Relaxed structures: TiAgCu4

Shear strain was applied to TiAgCu4 between [001] and [110]. The strain is the decrease of the right angle between them, in hundredths of a radian. Only the atoms relaxed in the strained cells.

TiAgCu4 (F-43m), +1.5% shear strain between [001] and [110], relaxed in r2SCAN:
{"group": "Cm", "cell": {"a": 8.281, "b": 4.815, "c": 4.815, "beta": 124.69}, "sites": [["Ag", "2a", 0.25, 0.5, 0.2501], ["Cu", "2a", 0.375, 0, 0.1251], ["Cu", "2a", 0.3751, 0, 0.625], ["Cu", "4b", 0.125, 0.2501, 0.6251], ["Ti", "2a", 0.5, 0.5, 0.9996]]}

TiAgCu4 (F-43m), +1.5% shear strain between [001] and [110], relaxed in PBEsol:
{"group": "Cm", "cell": {"a": 8.237, "b": 4.79, "c": 4.79, "beta": 124.69}, "sites": [["Ag", "2a", 0.25, 0.5, 0.25], ["Cu", "2a", 0.375, 0, 0.1251], ["Cu", "2a", 0.3751, 0, 0.625], ["Cu", "4b", 0.125, 0.2501, 0.6251], ["Ti", "2a", 0.5, 0.5, 0.9997]]}

TiAgCu4 (F-43m), +1.5% shear strain between [001] and [110], relaxed in r2SCAN+SOC:
{"group": "Cm", "cell": {"a": 8.281, "b": 4.815, "c": 4.815, "beta": 124.69}, "sites": [["Ag", "2a", 0.25, 0.5, 0.2501], ["Cu", "2a", 0.375, 0, 0.1251], ["Cu", "2a", 0.3751, 0, 0.625], ["Cu", "4b", 0.125, 0.2501, 0.6251], ["Ti", "2a", 0.5, 0.5, 0.9996]]}

TiAgCu4 (F-43m), +1.5% shear strain between [001] and [110], relaxed in HSE06:
{"group": "Cm", "cell": {"a": 8.349, "b": 4.855, "c": 4.855, "beta": 124.69}, "sites": [["Ag", "2a", 0.25, 0.5, 0.2499], ["Cu", "2a", 0.375, 0, 0.1251], ["Cu", "2a", 0.3751, 0, 0.6251], ["Cu", "4b", 0.125, 0.25, 0.6252], ["Ti", "2a", 0.4999, 0.5, 0.9996]]}

TiAgCu4 (F-43m), +3% shear strain between [001] and [110], relaxed in r2SCAN:
{"group": "Cm", "cell": {"a": 8.222, "b": 4.815, "c": 4.816, "beta": 124.11}, "sites": [["Ag", "2a", 0.2501, 0.5, 0.2502], ["Cu", "2a", 0.3749, 0, 0.1251], ["Cu", "2a", 0.3752, 0, 0.6251], ["Cu", "4b", 0.125, 0.25, 0.6253], ["Ti", "2a", 0.4998, 0.5, 0.9991]]}

TiAgCu4 (F-43m), +3% shear strain between [001] and [110], relaxed in PBEsol:
{"group": "Cm", "cell": {"a": 8.179, "b": 4.79, "c": 4.79, "beta": 124.11}, "sites": [["Ag", "2a", 0.2501, 0.5, 0.2501], ["Cu", "2a", 0.3749, 0, 0.1251], ["Cu", "2a", 0.3751, 0, 0.6251], ["Cu", "4b", 0.125, 0.25, 0.6253], ["Ti", "2a", 0.4998, 0.5, 0.9992]]}

TiAgCu4 (F-43m), +3% shear strain between [001] and [110], relaxed in r2SCAN+SOC:
{"group": "Cm", "cell": {"a": 8.222, "b": 4.815, "c": 4.815, "beta": 124.11}, "sites": [["Ag", "2a", 0.2501, 0.5, 0.2502], ["Cu", "2a", 0.3749, 0, 0.1251], ["Cu", "2a", 0.3752, 0, 0.6251], ["Cu", "4b", 0.125, 0.25, 0.6252], ["Ti", "2a", 0.4998, 0.5, 0.9991]]}

TiAgCu4 (F-43m), +3% shear strain between [001] and [110], relaxed in HSE06:
{"group": "Cm", "cell": {"a": 8.29, "b": 4.855, "c": 4.855, "beta": 124.11}, "sites": [["Ag", "2a", 0.2501, 0.5, 0.2498], ["Cu", "2a", 0.3749, 0, 0.1252], ["Cu", "2a", 0.3751, 0, 0.6252], ["Cu", "4b", 0.125, 0.25, 0.6254], ["Ti", "2a", 0.4998, 0.5, 0.9991]]}

TiAgCu4 (F-43m), +4.5% shear strain between [001] and [110], relaxed in r2SCAN:
{"group": "Cm", "cell": {"a": 8.163, "b": 4.815, "c": 4.816, "beta": 123.54}, "sites": [["Ag", "2a", 0.2502, 0.5, 0.2504], ["Cu", "2a", 0.3749, 0, 0.1251], ["Cu", "2a", 0.3752, 0, 0.6252], ["Cu", "4b", 0.1251, 0.25, 0.6254], ["Ti", "2a", 0.4996, 0.5, 0.9984]]}

TiAgCu4 (F-43m), +4.5% shear strain between [001] and [110], relaxed in PBEsol:
{"group": "Cm", "cell": {"a": 8.12, "b": 4.79, "c": 4.791, "beta": 123.54}, "sites": [["Ag", "2a", 0.2502, 0.5, 0.2503], ["Cu", "2a", 0.3749, 0, 0.1251], ["Cu", "2a", 0.3752, 0, 0.6252], ["Cu", "4b", 0.1251, 0.25, 0.6254], ["Ti", "2a", 0.4996, 0.5, 0.9986]]}

TiAgCu4 (F-43m), +4.5% shear strain between [001] and [110], relaxed in r2SCAN+SOC:
{"group": "Cm", "cell": {"a": 8.163, "b": 4.815, "c": 4.816, "beta": 123.54}, "sites": [["Ag", "2a", 0.2502, 0.5, 0.2504], ["Cu", "2a", 0.3749, 0, 0.1251], ["Cu", "2a", 0.3752, 0, 0.6252], ["Cu", "4b", 0.1251, 0.25, 0.6254], ["Ti", "2a", 0.4996, 0.5, 0.9985]]}

TiAgCu4 (F-43m), +4.5% shear strain between [001] and [110], relaxed in HSE06:
{"group": "Cm", "cell": {"a": 8.23, "b": 4.855, "c": 4.856, "beta": 123.54}, "sites": [["Ag", "2a", 0.2501, 0.5, 0.2498], ["Cu", "2a", 0.3749, 0, 0.1252], ["Cu", "2a", 0.3752, 0, 0.6254], ["Cu", "4b", 0.1251, 0.25, 0.6255], ["Ti", "2a", 0.4996, 0.5, 0.9986]]}
